Relaxed structures: BN

In BN, every N atom was replaced by P, As or Sb. Each began in the structure of BN, and the atoms and the lattice relaxed within its symmetry.

BP (R3m), relaxed in rev-vdW-DF2 (VASP):
{"group": "R3m", "cell": {"a": 3.21, "c": 10.716}, "sites": [["B", "3a", 0, 0, 0.9982], ["P", "3a", 0, 0, 0.6694]]}

BAs (F-43m), relaxed in rev-vdW-DF2 (VASP):
{"group": "F-43m", "cell": {"a": 4.806}, "sites": [["As", "4d", 0.25, 0.25, 0.75], ["B", "4b", 0, 0, 0.5]]}
